Orthorhombic Sr2Mn4PbSi3 from first principles

Sr2Mn4PbSi3 was built from SrMn2Ge2 (I4/mmm) by replacing 75% of the Ge by Si in an ordered pattern, then replacing Ge by Pb.

How was it computed?
Structure relaxed by PBEsol in our DFT code. Also run on that structure: the hybrid HSE06 (our DFT code). Relaxed separately: the machine-learned potential PET-OMat-S.

Computing times, on virtual CPUs of a shared AMD EPYC server
Method | k-points | One run
PBEsol (our DFT code) | 6×7×7 | 2.6 min on 1 CPU
HSE06 (our DFT code) | 6×7×7 | 2.4 min on 16 CPUs
HSEsol (our DFT code) | 6×7×7 | 2.6 min on 16 CPUs
PET-OMat-S | n/a | under 1 s on 1 CPU
PBEsol+DMFT (w2dynamics) | 6×6×6 | not given
One run is the wall time to compute the 10-atom cell from scratch, at fixed geometry with those k-points, plus any analysis of its bands, orbitals and charges, which differs between methods. DMFT's k-points and times are for primitive cells, which can have fewer atoms, and one run covers its bands and all the iterations of its loop.

The formation energy's elemental references include antiferromagnetic fcc Mn. HSE06 tends to make a metal's bands too wide and its moments too large, so a GGA is often nearer to measurement. Bulk Sr2Mn4PbSi3 was computed with parallel spins. At its relaxed geometry under PBEsol, the lower of two antiparallel starts ends within 15 meV per magnetic atom, so the true order is left open.

Where are the atoms?
data_Sr2Mn4PbSi3
_symmetry_space_group_name_H-M 'Amm2'
_symmetry_Int_Tables_number 38
_cell_length_a 5.803
_cell_length_b 5.746
_cell_length_c 11.034
_cell_angle_alpha 90
_cell_angle_beta 90
_cell_angle_gamma 90
loop_
_atom_site_label
_atom_site_fract_x
_atom_site_fract_y
_atom_site_fract_z
Mn1 0.2833 0.2718 0.2431
Si1 0 0 0.648
Si2 0.5 0 0.126
Si3 0.5 0 0.8815
Pb1 0 0 0.3636
Sr1 0 0 0.0092
Sr2 0.5 0 0.4991

What is known of its stability?
At 0 K, PET-OMat-S finds no imaginary vibration in a supercell of 80 atoms.

What does the calculation predict?
Property | PBEsol | HSE06 | PET-OMat-S
Formation energy (eV/atom) | −0.197 | n/a | −0.191
Spin moment per atom (μB) | 0.77 | 1.49 | n/a
Volume per atom (Å³) | 18.39 | n/a | 19.50
Bulk modulus (GPa) | n/a | n/a | 45

It has no band gap in PBEsol, and the states at the Fermi level are mainly Mn d. It has none in HSE06 or HSEsol either. r2SCAN in the program GPAW has no result, as it didn't converge within the allowed steps. Dynamical mean-field theory (PBEsol+DMFT in w2dynamics; U = 6 eV and J = 0.76 eV on Mn d) describes the paramagnet at 600 K. Such results depend on U and J. The paramagnet is a bad metal, in which d electrons of Mn scatter too strongly to form quasiparticles, so it has no mass enhancement. It has unscreened d moments of up to 2.2 μB.